Relaxed structures: Cs2PbSn2Te4

One point defect at a time was put into Cs2PbSn2Te4: Sn-on-Te antisite (5-fold site); Pb interstitial. The perfect cell has 27 atoms. Its lattice was held, and the atoms relaxed.

A neutral Sn-on-Te antisite (5-fold site) in Cs2PbSn2Te4 (C2/m), 27-atom cell, spin-polarized, relaxed in HSE06:
27
Lattice="-4.4132 0 8.6315 9.5008 -6.7365 -0.0188 9.5008 6.7365 -0.0188" pbc="T T T"
Pb 18.976 0 0.001
Sn 3.606 -2.174 0.366
Sn 13.062 0 0.375
Sn 3.606 2.174 0.366
Te 7.815 -4.412 1.721
Sn 7.907 0 1.749
Te 7.815 4.412 1.721
Te 11.993 -2.257 1.998
Te 11.993 2.257 1.998
Te 2.54 0 2.082
Cs 14.723 0 3.837
Cs 5.208 -2.284 3.916
Cs 5.208 2.284 3.916
Cs 9.377 -2.256 4.741
Cs -0.168 0 4.744
Cs 9.377 2.256 4.741
Te 2.555 -2.247 6.533
Te 2.555 2.247 6.533
Te 12.112 0 6.57
Te 6.796 0 6.831
Te 6.714 -4.512 6.914
Te 6.714 4.512 6.914
Sn 11.002 -2.257 8.212
Sn 1.554 0 8.215
Sn 11.002 2.257 8.212
Pb 5.097 -2.215 8.555
Pb 5.097 2.215 8.555

A neutral Sn-on-Te antisite (5-fold site) in Cs2PbSn2Te4 (C2/m), 27-atom cell, spin-polarized, relaxed in PBEsol:
27
Lattice="-4.3266 0 8.4806 9.265 -6.6354 -0.0438 9.265 6.6354 -0.0438" pbc="T T T"
Pb 18.501 0 -0.054
Sn 3.55 -2.116 0.345
Sn 3.55 2.116 0.345
Sn 12.78 0 0.352
Te 7.622 -4.323 1.683
Te 7.622 4.323 1.683
Sn 7.796 0 1.774
Te 11.69 -2.238 1.973
Te 11.69 2.238 1.973
Te 2.457 0 2.105
Cs 14.375 0 3.723
Cs 5.102 -2.23 3.818
Cs 5.102 2.23 3.818
Cs 9.095 -2.246 4.635
Cs 9.095 2.246 4.635
Cs -0.226 0 4.663
Te 2.446 -2.185 6.34
Te 2.446 2.185 6.34
Te 11.765 0 6.354
Te 6.641 0 6.631
Te 6.522 -4.46 6.725
Te 6.522 4.46 6.725
Sn 10.648 -2.23 8.021
Sn 10.648 2.23 8.021
Sn 1.55 0 8.119
Pb 4.928 -2.112 8.377
Pb 4.928 2.112 8.377

A neutral Sn-on-Te antisite (5-fold site) in Cs2PbSn2Te4 (C2/m), 27-atom cell, spin-polarized, relaxed in r2SCAN:
27
Lattice="-4.426 0 8.6415 9.472 -6.7357 -0.0475 9.472 6.7357 -0.0475" pbc="T T T"
Pb 18.922 0 -0.067
Sn 3.613 -2.175 0.367
Sn 13.046 0 0.353
Sn 3.613 2.175 0.367
Te 7.777 -4.418 1.696
Sn 7.878 0 1.722
Te 7.777 4.418 1.696
Te 11.963 -2.257 1.99
Te 11.963 2.257 1.99
Te 2.529 0 2.095
Cs 14.69 0 3.806
Cs 5.206 -2.275 3.904
Cs 5.206 2.275 3.904
Cs 9.309 -2.263 4.7
Cs -0.206 0 4.73
Cs 9.309 2.263 4.7
Te 2.519 -2.245 6.496
Te 12.04 0 6.499
Te 2.519 2.245 6.496
Te 6.767 0 6.81
Te 6.68 -4.505 6.886
Te 6.68 4.505 6.886
Sn 10.922 -2.256 8.159
Sn 1.513 0 8.204
Sn 10.922 2.256 8.159
Pb 5.047 -2.199 8.549
Pb 5.047 2.199 8.549

A neutral Pb interstitial in Cs2PbSn2Te4 (C2/m), 27-atom cell, relaxed in HSE06:
28
Lattice="-4.4132 0 8.6315 9.5008 -6.7365 -0.0188 9.5008 6.7365 -0.0188" pbc="T T T"
Pb 9.359 -2.369 0.054
Pb 0.022 0.039 0.063
Pb 9.509 2.422 0.114
Sn 3.528 2.187 0.281
Sn 12.724 0.007 0.366
Sn 3.685 -2.081 0.577
Te 7.793 -0.069 1.688
Te 7.862 4.614 1.79
Te 7.897 -4.557 1.894
Te 11.913 -2.33 1.945
Te 2.43 0.122 2.133
Te 11.857 2.063 2.186
Cs 5.434 2.308 3.433
Cs 5.152 -2.453 3.93
Cs 14.486 -0.211 4.077
Cs 9.274 -2.164 4.718
Cs -0.345 -0.059 4.81
Cs 9.174 2.153 4.835
Pb 3.367 0.471 5.89
Te 3.174 3.407 6.151
Te 2.345 -2.637 6.698
Te 11.889 0.189 6.749
Te 6.705 -4.498 6.802
Te 6.32 0.05 6.786
Te 6.935 4.487 7.066
Sn 11.039 -2.152 8.239
Sn 1.524 -0.182 8.159
Sn 10.831 2.141 8.594

A neutral Pb interstitial in Cs2PbSn2Te4 (C2/m), 27-atom cell, relaxed in PBEsol:
28
Lattice="-4.3266 0 8.4806 9.265 -6.6354 -0.0438 9.265 6.6354 -0.0438" pbc="T T T"
Pb 9.143 -2.336 0.014
Pb 0.028 0.035 0.046
Pb 9.211 2.357 0.069
Sn 3.512 2.13 0.29
Sn 12.473 -0.012 0.392
Sn 3.591 -2.116 0.544
Te 7.6 -0.056 1.671
Te 7.659 4.553 1.757
Te 7.654 -4.49 1.86
Te 11.619 -2.334 1.971
Te 2.391 0.089 2.174
Te 11.577 2.108 2.15
Cs 5.324 2.314 3.408
Cs 5.06 -2.386 3.821
Cs 14.165 -0.168 3.927
Cs 8.986 -2.123 4.621
Cs -0.364 -0.053 4.734
Cs 8.92 2.126 4.708
Pb 3.294 0.427 5.704
Te 3.037 3.369 5.998
Te 2.28 -2.587 6.492
Te 11.583 0.174 6.525
Te 6.535 -4.424 6.637
Te 6.232 0.032 6.633
Te 6.681 4.402 6.853
Sn 1.422 -0.135 7.983
Sn 10.641 -2.111 8.081
Sn 10.472 2.102 8.366

A neutral Pb interstitial in Cs2PbSn2Te4 (C2/m), 27-atom cell, relaxed in r2SCAN:
28
Lattice="-4.426 0 8.6415 9.472 -6.7357 -0.0475 9.472 6.7357 -0.0475" pbc="T T T"
Pb 9.493 -6.695 0.011
Pb 9.335 -2.372 0.032
Pb 9.471 2.422 0.084
Sn 3.552 2.186 0.284
Sn 12.723 0.003 0.378
Sn 3.682 -2.104 0.549
Te 7.755 -0.061 1.671
Te 7.831 4.613 1.765
Te 7.82 -4.554 1.864
Te 11.872 -2.348 1.949
Te 2.439 0.101 2.141
Te 11.82 2.087 2.173
Cs 5.419 2.331 3.464
Cs 5.138 -2.439 3.911
Cs 14.466 -0.197 4.023
Cs 9.192 -2.147 4.69
Cs -0.342 -0.03 4.8
Cs 9.112 2.154 4.785
Pb 3.362 0.442 5.882
Te 3.09 3.38 6.129
Te 2.319 -2.637 6.648
Te 11.826 0.18 6.678
Te 6.678 -4.493 6.785
Te 6.342 0.041 6.783
Te 6.876 4.491 7.015
Sn 1.477 -0.176 8.138
Sn 10.943 -2.148 8.202
Sn 10.736 2.136 8.512
